Relaxed structures from a DFT study of S on N's site in Si3N4 (P31c)

They can include metastable forms and reference structures, such as a clean host or a free molecule. Learned potentials proposed many of the starting structures, and made any amorphous part.

A periodic cell (N47SSi36, charge +1), relaxed in r2SCAN:
84
Lattice="3.8763 -6.7139 5.6197 -7.7525 0 5.6197 -3.8763 -6.7139 -5.6197" pbc="T T T"
N -3.82 -6.804 -3.971
Si -3.255 -5.206 -3.985
N -2.64 -8.889 -2.578
N -6.317 -6.663 -2.6
N -2.549 -4.633 -2.571
N -1.688 -11.123 -1.379
N -5.048 -9.329 -1.292
N -8.789 -6.447 -1.29
N -1.012 -6.407 -1.264
N -1.157 -2.612 -1.267
Si -3.601 -8.393 -1.205
N -3.881 -6.689 -1.186
Si -5.514 -6.127 -1.155
N -5.629 -4.389 -1.185
Si -2.535 -5.598 -1.133
Si -1.372 -9.838 -0.308
Si -6.178 -9.603 0.001
Si -7.972 -7.272 -0.003
Si -0.195 -7.244 0.003
Si -5.231 -3.242 0.049
Si -2.307 -2.885 0.004
N -2.641 -8.78 0.163
N -6.332 -6.741 0.22
N -2.669 -4.573 0.229
S -1.18 -10.86 1.516
N -5.573 -9.02 1.534
N -1.019 -7.065 1.535
N -8.785 -7.011 1.535
N -1.699 -2.311 1.537
Si -10.268 -7.914 1.64
Si -2.568 -7.84 1.634
Si -5.508 -7.287 1.647
N -3.878 -6.71 1.638
N -5.021 -4.07 1.556
Si -1.617 -0.581 1.64
Si -3.567 -5.009 1.653
N -7.734 -4.472 2.491
N -0.037 -4.497 2.459
N -3.973 -11.193 2.568
Si 1.534 -3.869 2.729
Si -4.103 -12.901 2.815
Si -5.305 -10.126 2.832
Si -7.962 -6.157 2.82
Si -0.233 -6.183 2.81
Si -6.173 -3.813 2.813
Si -9.066 -3.425 2.823
Si -1.373 -3.448 2.803
N -6.571 -11.287 3.046
Si -2.517 -10.491 3.042
N -6.327 -6.695 3.034
N 1.413 -6.7 3.029
N -2.643 -4.6 3.038
N -6.553 -2.129 3.034
N -2.728 -8.806 3.059
N -1.027 -6.404 4.347
N -5.563 -4.398 4.328
Si -6.427 -12.322 4.421
N -5.046 -9.304 4.352
Si 2.248 -6.139 4.439
Si -3.596 -8.363 4.492
N -3.885 -6.678 4.478
Si -5.511 -6.12 4.455
Si -2.555 -5.58 4.462
Si -7.437 -1.7 4.463
N -7.709 -8.917 5.209
N -0.003 -8.946 5.309
N -3.871 -2.24 5.307
Si -6.165 -9.606 5.627
Si -0.214 -7.257 5.62
Si -5.213 -3.285 5.59
N -6.437 -11.316 5.821
N 1.435 -6.729 5.834
N -6.495 -2.145 5.829
N -2.642 -8.806 5.853
N -6.321 -6.716 5.85
N -2.652 -4.575 5.85
N -5.049 -4.112 7.109
N -5.585 -9.028 7.162
N -1.023 -7.019 7.152
Si -2.561 -7.823 7.277
Si -5.508 -7.29 7.269
N -3.879 -6.71 7.282
Si -3.576 -5.011 7.254
N -3.875 -6.712 10.09

A periodic cell (N47SSi36, charge -1), relaxed in r2SCAN:
84
Lattice="3.8763 -6.7139 5.6197 -7.7525 0 5.6197 -3.8763 -6.7139 -5.6197" pbc="T T T"
N -3.892 -6.689 -4.004
N -2.478 -4.789 -2.684
N -2.695 -8.85 -2.63
N -6.305 -6.671 -2.605
N -1.73 -11.132 -1.414
N -5.031 -9.354 -1.293
N -1.005 -6.462 -1.269
N -8.758 -6.421 -1.302
N -1.172 -2.635 -1.297
Si -3.539 -8.454 -1.164
N -3.872 -6.74 -1.161
Si -2.531 -5.637 -1.204
Si -5.505 -6.152 -1.147
N -5.725 -4.427 -1.092
Si -1.287 -10.199 0.009
Si -6.176 -9.602 -0.015
Si -0.227 -7.351 -0.017
Si -7.97 -7.274 -0.009
Si -2.318 -2.902 -0.013
Si -5.259 -3.261 0.086
N -2.606 -8.919 0.211
N -6.326 -6.781 0.218
N -2.683 -4.593 0.179
Si 0.225 -11.644 1.493
N -5.571 -9.03 1.523
N -8.768 -7.042 1.518
N -1.059 -7.024 1.5
N -1.694 -2.31 1.516
Si -2.575 -7.883 1.614
Si -10.327 -7.802 1.63
N -3.88 -6.723 1.625
Si -3.553 -5.031 1.622
N -5.007 -4.078 1.589
Si -1.623 -0.568 1.616
Si -5.509 -7.297 1.652
S -0.507 -9.779 2.368
N -0.025 -4.49 2.428
N -3.825 -11.163 2.499
N -7.702 -4.479 2.488
Si 1.54 -3.817 2.732
Si -4.07 -12.861 2.801
Si -5.207 -10.129 2.805
Si -8 -6.157 2.804
Si -0.233 -6.181 2.775
Si -6.165 -3.81 2.831
Si -9.084 -3.497 2.787
Si -1.353 -3.443 2.785
N -6.467 -11.321 2.998
Si -2.365 -10.415 3.037
N -6.337 -6.69 3.026
N 1.401 -6.731 3.016
N -2.63 -4.605 3.01
N -6.534 -2.12 3.037
N -2.848 -8.759 3.077
N -5.048 -9.315 4.343
N -1.039 -6.413 4.322
Si -6.409 -12.307 4.432
Si 2.239 -6.117 4.427
Si -2.564 -5.579 4.441
N -5.595 -4.391 4.362
Si -7.457 -1.694 4.446
Si -3.633 -8.347 4.514
N -3.912 -6.656 4.493
Si -5.547 -6.122 4.462
N -7.74 -9.022 5.241
N -3.873 -2.243 5.274
N -0.026 -8.957 5.377
Si -6.165 -9.625 5.608
Si -0.23 -7.26 5.611
Si -5.232 -3.251 5.603
N -6.386 -11.313 5.817
N -6.344 -6.771 5.838
N 1.412 -6.742 5.81
N -2.655 -4.572 5.827
N -6.513 -2.095 5.826
N -2.649 -8.787 5.865
N -5.52 -9.048 7.139
N -1.028 -6.981 7.148
N -5.028 -4.076 7.114
Si -3.56 -4.997 7.249
Si -2.56 -7.802 7.286
Si -5.511 -7.313 7.262
N -3.887 -6.696 7.277
N -3.875 -6.702 10.056

A periodic cell (N47SSi36, charge -3), relaxed in r2SCAN:
84
Lattice="3.8763 -6.7139 5.6197 -7.7525 0 5.6197 -3.8763 -6.7139 -5.6197" pbc="T T T"
N -3.928 -6.689 -4.027
N -2.575 -4.74 -2.65
N -2.696 -8.837 -2.645
N -6.376 -6.823 -2.544
N -1.7 -11.116 -1.395
N -5.022 -9.367 -1.284
N -8.786 -6.422 -1.268
N -1.017 -6.424 -1.284
N -1.185 -2.634 -1.301
Si -3.535 -8.441 -1.176
N -3.881 -6.745 -1.166
Si -5.511 -6.153 -1.174
Si -2.56 -5.619 -1.209
N -5.67 -4.44 -1.088
Si -1.246 -10.109 0.009
Si -6.169 -9.613 -0.005
Si -7.968 -7.277 -0.004
Si -0.234 -7.294 -0.02
Si -2.319 -2.911 -0.005
Si -5.253 -3.284 0.07
N -2.582 -8.871 0.175
N -6.322 -6.79 0.224
N -2.69 -4.595 0.194
N -5.556 -9.058 1.527
N -8.776 -7.048 1.52
N -1.115 -6.876 1.451
N -1.691 -2.326 1.517
Si -2.538 -7.916 1.63
Si -10.366 -7.77 1.611
Si -5.497 -7.322 1.647
N -3.875 -6.744 1.632
Si -3.556 -5.052 1.627
N -5.015 -4.091 1.598
Si -1.637 -0.57 1.645
Si -0.133 -11.5 1.68
S -0.333 -9.361 2.416
N -3.774 -11.229 2.498
N -7.737 -4.483 2.498
N -0.009 -4.477 2.456
Si -4.086 -12.883 2.825
Si -2.041 -10.632 2.845
Si -5.099 -10.169 2.808
Si -8.003 -6.166 2.798
Si -0.235 -6.172 2.764
Si -6.187 -3.824 2.827
Si 1.559 -3.805 2.753
Si -9.149 -3.501 2.772
Si -1.353 -3.446 2.791
N -6.438 -11.33 3.003
N -2.88 -8.891 2.997
N -6.337 -6.698 3.02
N 1.411 -6.706 3.003
N -2.63 -4.614 3.018
N -6.545 -2.13 3.028
N -1.034 -6.426 4.319
N -5.039 -9.365 4.359
Si 2.235 -6.11 4.431
Si -2.568 -5.607 4.439
N -5.589 -4.405 4.358
Si -7.469 -1.693 4.438
Si -6.434 -12.277 4.486
Si -3.598 -8.435 4.451
N -3.895 -6.711 4.468
Si -5.526 -6.146 4.453
N -7.716 -8.942 5.181
N -3.871 -2.253 5.285
N -0.018 -8.959 5.421
Si -6.185 -9.645 5.618
Si -0.235 -7.266 5.627
Si -5.233 -3.259 5.606
N -2.631 -8.798 5.842
N -6.339 -6.733 5.844
N 1.401 -6.73 5.822
N -2.663 -4.587 5.82
N -6.515 -2.103 5.814
N -6.524 -11.299 5.862
N -5.439 -9.037 7.105
N -5.017 -4.073 7.124
N -1.047 -6.999 7.155
Si -2.571 -7.82 7.265
Si -5.501 -7.313 7.251
N -3.881 -6.693 7.265
Si -3.538 -4.996 7.27
N -3.888 -6.705 10.046

A periodic cell (N47SSi36, charge -2, atomic moments summing to 0.5 μB), relaxed in r2SCAN:
84
Lattice="3.8763 -6.7139 5.6197 -7.7525 0 5.6197 -3.8763 -6.7139 -5.6197" pbc="T T T"
N -3.912 -6.686 -4.011
N -2.541 -4.76 -2.658
N -2.691 -8.843 -2.631
N -6.35 -6.767 -2.566
N -1.707 -11.121 -1.372
N -5.029 -9.36 -1.286
N -8.778 -6.413 -1.277
N -1.013 -6.434 -1.277
N -1.178 -2.638 -1.299
Si -3.541 -8.447 -1.17
N -3.878 -6.746 -1.161
Si -5.51 -6.155 -1.163
Si -2.551 -5.628 -1.2
N -5.655 -4.436 -1.134
Si -1.273 -10.118 0.032
Si -6.175 -9.61 -0.008
Si -7.973 -7.274 -0.005
Si -0.23 -7.306 -0.019
Si -2.316 -2.908 -0.007
Si -5.252 -3.282 0.057
N -2.599 -8.883 0.197
N -6.328 -6.778 0.223
N -2.685 -4.595 0.191
N -5.564 -9.047 1.526
N -8.775 -7.044 1.521
N -1.093 -6.934 1.472
N -1.689 -2.32 1.517
Si 0.041 -11.55 1.612
Si -2.565 -7.887 1.626
Si -10.35 -7.786 1.622
Si -5.507 -7.312 1.649
N -3.884 -6.73 1.631
Si -3.558 -5.039 1.626
N -5.018 -4.09 1.582
Si -1.632 -0.569 1.635
S -0.364 -9.486 2.382
N -3.799 -11.2 2.496
N -7.726 -4.485 2.493
N -0.011 -4.481 2.458
Si -4.081 -12.872 2.815
Si -5.149 -10.159 2.806
Si -8.002 -6.165 2.802
Si -0.234 -6.174 2.773
Si -6.178 -3.821 2.825
Si 1.559 -3.812 2.763
Si -9.119 -3.499 2.78
Si -1.353 -3.446 2.791
Si -2.158 -10.533 2.865
N -6.454 -11.33 3.003
N -2.855 -8.845 3.021
N -6.339 -6.698 3.024
N 1.41 -6.712 3.008
N -2.631 -4.612 3.015
N -6.542 -2.13 3.03
N -1.036 -6.424 4.322
N -5.044 -9.354 4.352
Si 2.235 -6.118 4.434
Si -2.568 -5.601 4.44
N -5.588 -4.401 4.358
Si -7.462 -1.698 4.441
Si -6.432 -12.293 4.465
Si -3.608 -8.412 4.469
N -3.9 -6.7 4.473
Si -5.531 -6.139 4.456
N -7.732 -8.964 5.201
N -3.875 -2.248 5.285
N -0.018 -8.961 5.395
Si -6.185 -9.633 5.609
Si -0.233 -7.267 5.622
Si -5.234 -3.26 5.61
N -6.509 -11.302 5.845
N -2.637 -8.805 5.845
N -6.34 -6.746 5.843
N 1.406 -6.738 5.82
N -2.665 -4.584 5.822
N -6.516 -2.102 5.821
N -5.474 -9.043 7.115
N -5.022 -4.077 7.13
N -1.039 -6.998 7.153
Si -2.565 -7.821 7.268
Si -5.502 -7.312 7.255
N -3.881 -6.7 7.267
Si -3.548 -5.001 7.262
N -3.885 -6.71 10.051

A periodic cell (N47SSi36, atomic moments summing to 0.4 μB), relaxed in r2SCAN:
84
Lattice="3.8763 -6.7139 5.6197 -7.7525 0 5.6197 -3.8763 -6.7139 -5.6197" pbc="T T T"
N -3.875 -6.711 -3.993
N -2.703 -8.857 -2.633
N -6.305 -6.648 -2.601
N -2.425 -4.747 -2.604
N -1.733 -11.125 -1.42
N -5.044 -9.338 -1.295
N -8.771 -6.424 -1.293
N -0.991 -6.446 -1.257
N -1.158 -2.622 -1.28
Si -3.569 -8.426 -1.189
N -3.87 -6.71 -1.171
Si -5.506 -6.138 -1.139
Si -2.508 -5.634 -1.141
N -5.717 -4.416 -1.1
Si -1.34 -10.04 -0.116
Si -6.179 -9.599 -0.008
Si -7.97 -7.27 -0.003
Si -0.206 -7.324 -0.009
Si -2.313 -2.89 -0.009
Si -5.248 -3.244 0.069
N -2.631 -8.849 0.183
N -6.326 -6.769 0.222
N -2.668 -4.581 0.209
N -5.573 -9.026 1.529
N -1.036 -7.068 1.52
N -8.776 -7.023 1.528
N -1.701 -2.298 1.522
Si 0.499 -11.79 1.623
Si -2.583 -7.865 1.622
Si -10.306 -7.839 1.626
N -3.881 -6.71 1.631
Si -3.557 -5.014 1.641
N -5 -4.057 1.576
Si -1.633 -0.563 1.627
Si -5.509 -7.294 1.653
S -0.676 -10.119 2.098
N -0.041 -4.494 2.421
N -3.893 -11.185 2.503
N -7.691 -4.476 2.483
Si 1.523 -3.828 2.717
Si -4.088 -12.883 2.807
Si -5.252 -10.132 2.812
Si -7.976 -6.156 2.815
Si -0.236 -6.183 2.786
Si -6.153 -3.805 2.826
Si -9.036 -3.457 2.809
Si -1.364 -3.44 2.79
N -6.516 -11.307 3.018
N -6.327 -6.694 3.034
N 1.399 -6.727 3.02
N -2.638 -4.597 3.026
N -6.542 -2.119 3.034
Si -2.456 -10.47 3.055
N -2.807 -8.786 3.07
N -5.038 -9.326 4.348
N -1.036 -6.402 4.331
Si -6.424 -12.317 4.422
Si 2.235 -6.114 4.424
N -5.58 -4.391 4.351
Si -7.447 -1.688 4.449
Si -3.616 -8.354 4.506
N -3.9 -6.666 4.487
Si -5.529 -6.119 4.464
Si -2.562 -5.576 4.451
N -7.72 -8.981 5.194
N -0.014 -8.948 5.32
N -3.874 -2.237 5.285
Si -6.168 -9.618 5.608
Si -0.223 -7.253 5.608
Si -5.224 -3.259 5.596
N -6.432 -11.32 5.818
N -6.331 -6.757 5.844
N 1.42 -6.712 5.826
N -2.656 -4.571 5.84
N -6.504 -2.102 5.821
N -2.644 -8.787 5.863
N -5.549 -9.049 7.149
N -1.02 -7.005 7.149
N -5.043 -4.085 7.107
Si -3.576 -4.999 7.25
Si -2.56 -7.805 7.281
Si -5.51 -7.308 7.267
N -3.886 -6.701 7.281
N -3.883 -6.703 10.069

A periodic cell (N47SSi36, charge -5), relaxed in r2SCAN:
84
Lattice="3.8763 -6.7139 5.6197 -7.7525 0 5.6197 -3.8763 -6.7139 -5.6197" pbc="T T T"
N -3.902 -6.811 -4.048
N -2.33 -5.05 -2.729
N -2.696 -8.863 -2.631
N -6.393 -6.828 -2.574
N -1.757 -11.106 -1.262
N -5.029 -9.371 -1.293
N -8.798 -6.498 -1.324
N -1.192 -2.615 -1.281
Si -3.552 -8.417 -1.183
N -3.926 -6.731 -1.185
N -1.017 -6.49 -1.217
Si -5.536 -6.086 -1.235
Si -2.548 -5.69 -1.175
N -5.72 -4.39 -1.146
Si -6.174 -9.599 -0.013
Si -0.232 -7.367 0.02
Si -7.978 -7.286 -0.029
Si -5.29 -3.273 0.029
Si -2.332 -2.903 -0.01
N -2.609 -8.75 0.155
N -6.344 -6.767 0.176
N -2.718 -4.594 0.171
Si -1.301 -10.17 0.303
N -5.582 -9.027 1.518
N -8.78 -7.096 1.493
N -1.091 -6.95 1.505
N -1.701 -2.354 1.523
Si -10.341 -7.85 1.597
Si -2.597 -7.861 1.619
Si -5.571 -7.27 1.639
N -3.93 -6.7 1.634
Si -3.601 -5.018 1.619
N -5.05 -4.068 1.581
Si -1.631 -0.595 1.645
Si 0.004 -11.651 1.677
N -3.848 -11.22 2.505
N -0.004 -4.498 2.477
N -7.79 -4.388 2.51
Si -1.997 -10.596 2.622
S 0.086 -9.468 2.679
Si -4.096 -12.87 2.804
Si -5.142 -10.161 2.796
Si -0.213 -6.201 2.784
Si -8.222 -6.035 2.789
Si -6.232 -3.81 2.816
Si 1.567 -3.826 2.84
Si -1.347 -3.463 2.789
Si -9.341 -3.428 2.754
N -6.48 -11.302 3.011
N -2.763 -8.82 3
N 1.455 -6.675 3.005
N -6.423 -6.631 2.986
N -2.64 -4.614 3.004
N -6.536 -2.103 3.025
N -5.057 -9.279 4.289
N -1.031 -6.408 4.336
N -5.594 -4.399 4.343
Si -3.584 -8.409 4.409
Si -5.579 -6.144 4.412
Si -2.584 -5.603 4.432
Si -7.469 -1.694 4.431
Si -6.385 -12.277 4.474
N -3.922 -6.688 4.453
Si 2.26 -6.092 4.469
N -7.725 -9.02 5.327
N -3.878 -2.27 5.275
N -0.033 -8.945 5.481
Si -6.131 -9.654 5.612
Si -0.241 -7.258 5.643
Si -5.236 -3.285 5.609
N -6.253 -11.325 5.826
N -2.634 -8.763 5.815
N -6.355 -6.719 5.834
N 1.408 -6.747 5.832
N -2.672 -4.575 5.814
N -6.518 -2.152 5.799
N -5.3 -8.977 7.018
N -1.069 -6.974 7.141
Si -5.482 -7.292 7.221
N -5.03 -4.073 7.157
Si -2.587 -7.81 7.251
N -3.872 -6.661 7.257
Si -3.544 -4.981 7.271
N -3.864 -6.693 10.055

A periodic cell (N47SSi36, charge -4, atomic moments summing to 0.5 μB), relaxed in r2SCAN:
84
Lattice="3.8763 -6.7139 5.6197 -7.7525 0 5.6197 -3.8763 -6.7139 -5.6197" pbc="T T T"
N -3.885 -6.812 -4.041
N -2.332 -5.037 -2.716
N -2.689 -8.867 -2.623
N -6.372 -6.798 -2.578
N -5.039 -9.362 -1.297
N -8.783 -6.439 -1.301
N -1.189 -2.623 -1.279
N -1.747 -11.108 -1.245
Si -3.573 -8.406 -1.2
N -3.925 -6.721 -1.188
N -1.013 -6.476 -1.215
Si -5.538 -6.094 -1.213
Si -2.543 -5.686 -1.16
N -5.673 -4.392 -1.202
Si -6.178 -9.602 -0.012
Si -7.977 -7.28 -0.023
Si -0.232 -7.341 0.026
Si -5.279 -3.279 0.011
Si -2.329 -2.901 -0.005
Si -1.393 -10.072 0.25
N -2.64 -8.73 0.151
N -6.345 -6.758 0.187
N -2.713 -4.591 0.177
N -5.581 -9.029 1.52
N -8.779 -7.088 1.499
N -1.1 -6.942 1.505
N -1.698 -2.351 1.526
Si -10.328 -7.864 1.601
Si -2.61 -7.84 1.625
Si -5.57 -7.275 1.644
N -3.935 -6.694 1.635
Si -3.601 -5.014 1.621
N -5.055 -4.075 1.563
Si -1.625 -0.595 1.644
Si 0.111 -11.692 1.711
N -3.806 -11.206 2.463
N -0.002 -4.498 2.491
N -7.784 -4.399 2.505
Si -1.955 -10.552 2.586
S 0.074 -9.454 2.651
Si -4.082 -12.851 2.799
Si -5.124 -10.169 2.786
Si -0.219 -6.2 2.79
Si -8.19 -6.051 2.798
Si -6.223 -3.813 2.812
Si 1.571 -3.832 2.843
Si -1.352 -3.466 2.792
Si -9.31 -3.432 2.77
N -6.462 -11.314 3.01
N -2.772 -8.828 2.99
N 1.452 -6.674 3.002
N -6.42 -6.644 2.994
N -2.643 -4.617 3.007
N -6.531 -2.109 3.026
N -5.057 -9.334 4.314
N -1.032 -6.414 4.339
N -5.586 -4.405 4.34
Si -3.589 -8.43 4.416
Si -5.572 -6.148 4.416
Si -2.586 -5.611 4.434
Si -7.465 -1.706 4.432
Si -6.414 -12.289 4.469
N -3.921 -6.707 4.452
Si 2.249 -6.108 4.462
N -7.762 -9.003 5.317
N -3.879 -2.262 5.275
N -0.028 -8.948 5.463
Si -6.177 -9.647 5.621
Si -0.239 -7.261 5.645
Si -5.23 -3.29 5.609
N -2.632 -8.779 5.816
N 1.412 -6.752 5.832
N -6.351 -6.728 5.836
N -2.677 -4.578 5.813
N -6.514 -2.155 5.801
N -6.441 -11.33 5.854
N -5.327 -8.995 7.025
Si -5.48 -7.299 7.224
N -1.058 -6.98 7.15
N -5.025 -4.077 7.163
Si -2.577 -7.818 7.251
N -3.868 -6.673 7.257
Si -3.54 -4.989 7.27
N -3.874 -6.707 10.052

A periodic cell (N47SSi36, charge +1), relaxed in r2SCAN:
84
Lattice="3.8763 -6.7139 5.6197 -7.7525 0 5.6197 -3.8763 -6.7139 -5.6197" pbc="T T T"
N -3.871 -6.743 -3.971
N -2.651 -8.848 -2.628
N -6.326 -6.668 -2.599
N -2.59 -4.617 -2.59
N -5.153 -9.269 -1.379
Si -3.705 -8.35 -1.391
N -1.584 -11.177 -1.343
N -8.775 -6.372 -1.27
N -1.031 -6.421 -1.266
N -1.163 -2.619 -1.288
N -3.89 -6.678 -1.182
Si -5.529 -6.107 -1.161
Si -2.545 -5.585 -1.157
N -5.569 -4.386 -1.246
Si -1.071 -10.205 -0.025
Si -6.216 -9.579 -0.026
Si -7.977 -7.248 -0.005
Si -0.21 -7.248 0.007
Si -5.232 -3.255 0.018
Si -2.317 -2.884 -0.022
N -6.331 -6.73 0.219
N -2.672 -4.574 0.215
S -2.911 -9.178 0.34
N -5.593 -9.022 1.524
N -8.789 -6.999 1.522
N -1.02 -6.999 1.54
N -5.034 -4.081 1.538
N -1.698 -2.313 1.502
N -1.11 -10.852 1.593
Si -10.298 -7.844 1.601
Si -5.523 -7.291 1.648
Si -3.578 -4.995 1.636
Si -1.642 -0.578 1.631
Si 0.341 -11.77 1.687
N -3.888 -6.697 1.672
Si -2.534 -7.731 1.841
N -3.862 -11.159 2.519
N -7.741 -4.482 2.5
N 0.007 -4.466 2.526
Si -4.092 -12.849 2.81
Si -2.283 -10.529 2.847
Si -5.233 -10.147 2.806
Si -7.977 -6.166 2.814
Si -0.203 -6.152 2.83
Si -6.174 -3.822 2.812
Si 1.594 -3.832 2.8
Si -1.386 -3.456 2.761
Si -9.082 -3.442 2.808
N -6.501 -11.31 3.015
N -6.338 -6.705 3.038
N 1.419 -6.723 3.021
N -2.634 -4.623 3.011
N -6.533 -2.138 3.037
N -2.61 -8.83 3.131
N -5.029 -9.334 4.345
N -1.029 -6.4 4.346
N -5.557 -4.406 4.336
Si -6.447 -12.311 4.428
Si 2.264 -6.189 4.427
Si -7.434 -1.722 4.45
Si -3.565 -8.414 4.512
N -3.875 -6.714 4.47
Si -5.505 -6.134 4.452
Si -2.561 -5.586 4.454
N -7.73 -8.929 5.31
N -0.01 -8.94 5.305
N -3.904 -2.219 5.3
Si -6.154 -9.584 5.623
Si -0.223 -7.254 5.625
Si -5.231 -3.277 5.607
N -6.662 -11.263 5.802
N -6.325 -6.732 5.843
N 1.424 -6.726 5.826
N -2.666 -4.558 5.822
N -6.516 -2.136 5.83
N -2.639 -8.827 5.884
N -5.543 -9.034 7.148
N -5.031 -4.092 7.137
N -1.023 -7 7.159
Si -3.558 -5.003 7.25
Si -2.55 -7.823 7.288
Si -5.494 -7.296 7.258
N -3.87 -6.704 7.273
N -3.86 -6.742 10.075

A periodic cell (N47SSi36, charge -1), relaxed in r2SCAN:
84
Lattice="3.8763 -6.7139 5.6197 -7.7525 0 5.6197 -3.8763 -6.7139 -5.6197" pbc="T T T"
N -3.873 -6.712 -3.97
N -2.643 -8.812 -2.561
N -6.321 -6.657 -2.61
N -2.598 -4.633 -2.586
N -5.349 -9.122 -1.456
N -1.435 -11.11 -1.32
N -8.779 -6.408 -1.263
N -0.992 -6.397 -1.26
N -5.537 -4.409 -1.253
N -1.155 -2.631 -1.295
Si -3.719 -8.483 -1.239
Si -5.502 -6.146 -1.163
Si -2.541 -5.631 -1.163
N -3.868 -6.754 -1.15
Si -6.269 -9.572 -0.036
Si -7.985 -7.252 0.015
Si -5.217 -3.271 0.01
Si -2.311 -2.901 -0.032
S -3.51 -10.061 0.114
Si -1.396 -9.925 0.087
Si -0.234 -7.254 0.054
N -6.333 -6.743 0.22
N -2.677 -4.589 0.199
N -8.782 -7.01 1.546
N -5.018 -4.102 1.537
N -1.69 -2.305 1.473
N -1.107 -10.806 1.591
N -5.698 -9.031 1.554
Si -2.386 -7.866 1.557
Si -5.486 -7.311 1.641
N -0.944 -6.875 1.592
N -3.84 -6.776 1.626
Si -3.56 -5.07 1.62
Si -1.632 -0.565 1.626
Si 0.338 -11.727 1.65
Si -10.312 -7.831 1.651
N -7.736 -4.478 2.485
N -3.873 -11.176 2.605
N 0.019 -4.386 2.619
Si -4.095 -12.864 2.832
Si -2.278 -10.524 2.84
Si -5.246 -10.14 2.822
Si -7.956 -6.164 2.821
Si -6.165 -3.83 2.81
Si -9.092 -3.454 2.8
Si -1.42 -3.413 2.775
Si -0.172 -6.079 2.874
Si 1.634 -3.795 2.882
N -6.487 -11.333 3.015
N -2.623 -8.835 3.026
N -6.307 -6.679 3.02
N 1.46 -6.651 3.042
N -2.632 -4.633 2.994
N -6.529 -2.14 3.031
N -5.039 -9.306 4.343
Si -3.542 -8.409 4.432
N -1.02 -6.392 4.367
Si 2.312 -6.097 4.449
Si -2.557 -5.589 4.44
N -5.58 -4.404 4.354
Si -6.431 -12.3 4.456
N -3.866 -6.712 4.451
Si -5.498 -6.141 4.456
Si -7.434 -1.716 4.456
N -7.755 -8.932 5.332
N 0.002 -8.938 5.305
N -3.961 -2.221 5.322
Si -6.185 -9.59 5.622
Si -0.202 -7.243 5.625
Si -5.269 -3.282 5.64
N -6.514 -11.288 5.846
N -2.625 -8.825 5.841
N -6.314 -6.739 5.837
N 1.44 -6.699 5.821
N -2.715 -4.558 5.806
N -6.55 -2.135 5.866
N -5.565 -9.024 7.163
N -1.012 -7.011 7.163
N -5.045 -4.087 7.164
Si -2.549 -7.831 7.266
Si -5.503 -7.282 7.268
N -3.866 -6.71 7.268
Si -3.568 -5.002 7.26
N -3.84 -6.738 10.089

A periodic cell (N47SSi36, charge -3), relaxed in r2SCAN:
84
Lattice="3.8763 -6.7139 5.6197 -7.7525 0 5.6197 -3.8763 -6.7139 -5.6197" pbc="T T T"
N -3.846 -6.734 -3.986
N -6.337 -6.646 -2.624
N -2.565 -4.598 -2.593
N -2.645 -8.815 -2.464
N -5.299 -9.029 -1.427
N -1.398 -11.124 -1.319
N -8.803 -6.467 -1.267
N -1.004 -6.386 -1.268
N -1.129 -2.623 -1.28
N -3.9 -6.615 -1.249
Si -5.506 -6.104 -1.185
Si -2.557 -5.587 -1.166
N -5.583 -4.36 -1.249
Si -3.642 -8.421 -0.932
Si -6.132 -9.603 -0.005
Si -7.972 -7.282 0.021
Si -0.216 -7.281 0.013
Si -5.216 -3.246 -0.003
Si -2.291 -2.878 -0.011
S -3.615 -10.472 0.064
Si -1.43 -9.952 0.155
N -6.347 -6.7 0.214
N -2.652 -4.555 0.213
Si -2.574 -8.011 1.27
N -1.036 -6.954 1.49
N -5.006 -4.047 1.538
N -1.67 -2.292 1.493
N -1.082 -10.883 1.632
N -5.684 -8.995 1.599
Si -5.491 -7.266 1.631
N -8.775 -7.025 1.56
Si -3.544 -5.028 1.638
Si -1.614 -0.557 1.637
Si 0.367 -11.753 1.659
Si -10.303 -7.866 1.723
N -3.886 -6.687 1.658
N -7.721 -4.464 2.487
N 0.01 -4.415 2.597
N -3.899 -11.199 2.679
Si -4.108 -12.878 2.839
Si -2.3 -10.53 2.806
Si -5.236 -10.127 2.839
Si -7.965 -6.153 2.821
Si -0.248 -6.133 2.786
Si -6.151 -3.812 2.812
Si -9.069 -3.431 2.806
Si -1.369 -3.358 2.834
N -2.723 -8.851 2.898
Si 1.612 -3.786 2.931
N -6.484 -11.331 3.025
N -6.321 -6.655 3.026
N 1.417 -6.671 3.023
N -2.615 -4.579 3.02
N -6.529 -2.124 3.02
N -1.052 -6.439 4.321
N -5.031 -9.298 4.358
Si -3.541 -8.394 4.365
N -3.875 -6.701 4.445
Si -5.499 -6.126 4.448
Si 2.292 -6.101 4.434
Si -2.561 -5.585 4.433
N -5.567 -4.385 4.357
Si -6.433 -12.307 4.461
Si -7.409 -1.705 4.473
N -7.723 -8.96 5.326
N 0.017 -8.929 5.298
N -3.889 -2.247 5.359
Si -6.173 -9.602 5.628
Si -0.2 -7.232 5.601
Si -5.22 -3.276 5.661
N -2.617 -8.79 5.795
N -6.312 -6.725 5.832
N 1.455 -6.737 5.807
N -2.735 -4.578 5.817
N -6.47 -11.307 5.859
N -6.512 -2.131 5.879
N -1.018 -7.003 7.144
N -5.539 -9.016 7.162
Si -2.557 -7.819 7.239
N -5.053 -4.085 7.189
Si -5.51 -7.278 7.263
N -3.876 -6.703 7.272
Si -3.577 -4.992 7.276
N -3.85 -6.738 10.077
